Relaxed structures: B4N3P

Films of B4N3P with (010) faces were cut to different thicknesses. Each has the bulk's composition, and bare surfaces. Indices refer to the conventional cell of the ordered crystal (Cm). The in-plane lattice was held at the bulk's, and all atoms relaxed.

B4N3P (Cm), relaxed in r2SCAN (VASP):
{"group": "Cm", "cell": {"a": 9.09, "b": 2.728, "c": 4.779, "beta": 100.28}, "sites": [["B", "2a", 0.0037, 0.5, 0.4694], ["B", "2a", 0.0145, 0, 0.0428], ["B", "2a", 0.2285, 0, 0.7402], ["B", "2a", 0.2555, 0.5, 0.2492], ["N", "2a", 0.1799, 0.5, 0.5478], ["N", "2a", 0.1917, 0, 0.0757], ["N", "2a", 0.439, 0.5, 0.3113], ["P", "2a", 0.4371, 0, 0.8136]]}

The (010) surface of B4N3P (Cm), 4.1 Å film, relaxed in r2SCAN (VASP):
24
Lattice="4.7794 -0.0026 0 -1.6168 8.9447 0 0 0 15.7339" pbc="T T F"
P 0.816 0.565 6.043
N 2.451 5.091 6.539
N 3.929 2.85 6.61
B 3.675 4.303 6.626
N 1.056 7.35 6.576
B 0.538 2.32 6.737
B 0.869 8.781 6.714
B 2.292 6.57 6.767
N 3.231 0.571 7.867
B 3.119 2.211 7.867
N 1.577 2.83 7.867
B 1.758 4.433 7.867
P 0.064 5.114 7.867
B 0.096 6.948 7.867
N 3.279 7.32 7.867
B 3.114 8.92 7.867
B 0.538 2.32 8.997
B 2.292 6.57 8.967
B 0.869 8.781 9.02
N 3.929 2.85 9.124
B 3.675 4.303 9.108
N 2.451 5.091 9.195
N 1.056 7.35 9.157
P 0.816 0.565 9.691

The (010) surface of B4N3P (Cm), 4.1 Å film, relaxed in PBE (Quantum ESPRESSO):
24
Lattice="4.7943 0.0006 0 -1.6159 8.9671 0 0 0 15.7339" pbc="T T F"
P 0.813 0.565 6.032
N 2.465 5.105 6.538
N 3.945 2.861 6.61
B 3.691 4.316 6.623
N 1.064 7.369 6.573
B 0.542 2.323 6.743
B 0.872 8.803 6.717
B 2.302 6.587 6.775
N 3.239 0.576 7.867
B 3.129 2.218 7.867
N 1.587 2.837 7.867
B 1.776 4.445 7.867
P 0.071 5.131 7.867
B 0.101 6.98 7.867
N 3.298 7.348 7.867
B 3.125 8.951 7.867
B 0.542 2.323 8.991
B 2.302 6.587 8.959
B 0.872 8.803 9.017
N 3.945 2.861 9.124
B 3.691 4.316 9.111
N 2.465 5.105 9.196
N 1.064 7.369 9.161
P 0.813 0.565 9.702

The (010) surface of B4N3P (Cm), 5.5 Å film, relaxed in r2SCAN (VASP) (doubtful: the cells may differ in a second way, such as a distortion that only some of them made, so their differences needn't come from the stated change):
32
Lattice="4.7794 -0.0026 0 -1.6168 8.9447 0 0 0 17.1008" pbc="T T F"
P 0.908 0.64 4.764
B 0.752 8.733 5.717
B 0.62 2.296 5.774
N 4.093 2.988 5.803
N 0.935 7.265 5.85
N 2.511 5.122 5.999
B 2.229 6.581 6.149
B 2.974 8.85 6.069
B 3.039 2.109 6.159
B 3.78 4.374 6.248
N 3.319 0.651 6.309
N 1.746 2.793 6.462
B -0.19 6.771 6.539
N 3.282 7.459 6.503
B 1.563 4.259 6.594
P 0.1 5.114 7.547
P 0.909 0.641 9.554
B 0.755 8.731 10.507
B 0.619 2.299 10.561
N 4.09 2.986 10.598
N 0.937 7.265 10.639
N 2.511 5.123 10.792
B 2.23 6.581 10.942
B 2.971 8.846 10.853
B 3.037 2.109 10.951
B 3.782 4.377 11.032
N 3.32 0.65 11.101
N 1.743 2.793 11.251
B -0.188 6.768 11.327
N 3.284 7.461 11.298
B 1.561 4.261 11.384
P 0.099 5.113 12.337

The (010) surface of B4N3P (Cm), 5.5 Å film, relaxed in PBE (Quantum ESPRESSO) (doubtful: the cells may differ in a second way, such as a distortion that only some of them made, so their differences needn't come from the stated change):
32
Lattice="4.7943 0.0006 0 -1.6159 8.9671 0 0 0 17.1008" pbc="T T F"
P 0.914 0.65 4.567
B 0.76 8.754 5.525
B 0.621 2.3 5.599
N 4.106 2.999 5.636
N 0.943 7.283 5.658
N 2.524 5.136 5.828
B 2.99 8.876 5.871
B 3.047 2.115 5.976
B 2.239 6.599 5.968
N 3.331 0.653 6.115
B 3.797 4.391 6.076
N 1.752 2.799 6.285
B -0.187 6.786 6.346
N 3.298 7.482 6.309
B 1.569 4.269 6.417
P 0.108 5.134 7.376
P 0.916 0.651 9.724
B 0.761 8.753 10.684
B 0.621 2.303 10.755
N 4.106 2.999 10.792
N 0.944 7.283 10.816
N 2.523 5.136 10.986
B 2.989 8.874 11.024
B 3.047 2.116 11.133
B 2.239 6.599 11.125
B 3.798 4.393 11.23
N 3.332 0.653 11.272
N 1.751 2.799 11.442
B -0.187 6.784 11.501
N 3.298 7.483 11.465
B 1.568 4.27 11.575
P 0.106 5.133 12.534

The (010) surface of B4N3P (Cm), 6.8 Å film, relaxed in r2SCAN (VASP):
40
Lattice="4.7794 -0.0026 0 -1.6168 8.9447 0 0 0 18.4677" pbc="T T F"
P 0.831 0.583 6.003
B 3.658 4.285 6.635
N 2.428 5.071 6.631
N 3.952 2.836 6.704
N 1.011 7.332 6.679
B 0.57 2.308 6.824
B 0.824 8.773 6.782
B 2.26 6.546 6.879
B 3.07 8.879 7.714
P 0.029 5.083 7.781
N 3.225 0.562 7.863
B 3.15 2.203 7.867
N 1.602 2.845 7.88
B 1.731 4.432 7.876
B 0.058 6.92 7.883
N 3.212 7.285 7.856
P 0.81 0.571 9.234
B 0.758 2.431 9.234
N 3.875 2.772 9.234
B 3.799 4.356 9.234
N 2.401 5.016 9.234
B 2.422 6.705 9.234
N 0.883 7.353 9.234
B 0.981 8.924 9.234
N 3.225 0.562 10.605
B 3.15 2.203 10.601
N 1.602 2.845 10.588
B 1.731 4.432 10.592
B 0.058 6.92 10.585
N 3.212 7.285 10.612
P 0.029 5.083 10.687
B 3.07 8.879 10.753
B 0.57 2.308 11.644
B 2.26 6.546 11.589
B 0.824 8.773 11.685
N 3.952 2.836 11.764
B 3.658 4.285 11.833
N 2.428 5.071 11.837
N 1.011 7.332 11.789
P 0.831 0.583 12.465

The (010) surface of B4N3P (Cm), 6.8 Å film, relaxed in PBE (Quantum ESPRESSO):
40
Lattice="4.7943 0.0006 0 -1.6159 8.9671 0 0 0 18.4677" pbc="T T F"
P 0.831 0.584 5.991
B 3.673 4.297 6.631
N 2.44 5.086 6.629
N 3.969 2.846 6.703
N 1.019 7.351 6.674
B 0.574 2.311 6.827
B 0.829 8.795 6.784
B 2.271 6.563 6.88
B 3.082 8.905 7.71
P 0.035 5.099 7.777
N 3.236 0.566 7.861
B 3.16 2.209 7.865
N 1.612 2.854 7.877
B 1.744 4.444 7.873
B 0.06 6.945 7.879
N 3.229 7.309 7.85
P 0.812 0.573 9.234
B 0.76 2.443 9.234
N 3.89 2.783 9.234
B 3.811 4.367 9.234
N 2.413 5.03 9.234
B 2.429 6.721 9.234
N 0.889 7.374 9.234
B 0.993 8.948 9.234
N 3.236 0.566 10.607
B 3.16 2.209 10.602
N 1.612 2.854 10.59
B 1.744 4.444 10.594
B 0.06 6.945 10.588
N 3.229 7.309 10.618
P 0.035 5.099 10.691
B 3.082 8.905 10.757
B 0.574 2.311 11.64
B 2.271 6.563 11.588
B 0.829 8.795 11.684
N 3.969 2.846 11.765
B 3.673 4.297 11.837
N 2.44 5.086 11.838
N 1.019 7.351 11.793
P 0.831 0.584 12.477
